Computed properties of AlB2P2As (C2)

The starting structure is that of BP (F-43m), with 1/3 of the P replaced by As and 1/3 of the B replaced by Al in one ordered arrangement.

The geometry is from HSE06 (our DFT code, 420 eV cutoff) under symmetry constraints. Single-point runs followed with r2SCAN+SOC (our DFT code). Values from r2SCAN (our DFT code) follow a separate relaxation.

Computing times, on virtual CPUs of a shared AMD EPYC server
Method | k-points | One run
HSE06 (our DFT code) | 6×6×4 | 2.1 min on 2 CPUs
HSE06 (VASP) | 3×3×2 | not given
r2SCAN (our DFT code) | 6×6×4 | 80 s on 1 CPU
r2SCAN+SOC (our DFT code) | 6×6×4 | 2.6 min on 2 CPUs
HSE12s+SOC (our DFT code) | 3×3×2 | 3.2 min on 2 CPUs
One run is the wall time to compute the 12-atom cell from scratch, at fixed geometry with those k-points, plus any analysis of its bands, orbitals and charges, which differs between methods. Semilocal runs correct the energies, forces and stresses of HSE06 (VASP) for a coarse k-mesh, and a single run's time leaves them out.

The formation energy's elemental references include orthorhombic P.

The crystal is monoclinic (C2). Its primitive cell in extended XYZ format, in Å:
12
Lattice="5.3874 -2.4683 0.0492 5.3874 2.4683 0.0492 -2.0957 0 6.6819" pbc="T T T"
B 1.683 -1.652 6.305
B 4.81 0.849 1.556
B 3.869 0.849 5.224
B 6.996 -1.652 0.476
Al 2.789 -1.643 2.769
Al 5.89 -1.643 4.011
P 3.257 -0.251 0.972
P 5.387 2.118 0.049
P 4.34 1.706 3.39
P 5.422 -0.251 5.809
As 2.339 -0.449 4.766
As 6.34 -0.449 2.014

Al has 2 As at 2.37 to 2.38 and 2 P at 2.30 to 2.32 Å; B has 1 As at 2.06 and 3 P at 1.99 to 2.08 Å.

Property | Method and value
Band gap (eV) | HSE06 gives 1.27, r2SCAN gives 0.89, r2SCAN+SOC gives 0.84
Formation energy (eV/atom) | HSE06 gives −0.269, r2SCAN gives −0.269
Volume per atom (Å³) | HSE06 gives 14.85, r2SCAN gives 14.98
Harmonic-mean electron mass (m_e) | r2SCAN gives 0.318, r2SCAN+SOC gives 0.315

In HSE06 the gap is indirect; the valence edge is mainly P p, As p and B p. PBEsol in our DFT code disagrees on the band gap, giving 0.45 eV.

At 0 K, PBEsol in our DFT code finds no imaginary vibration at the zone centre.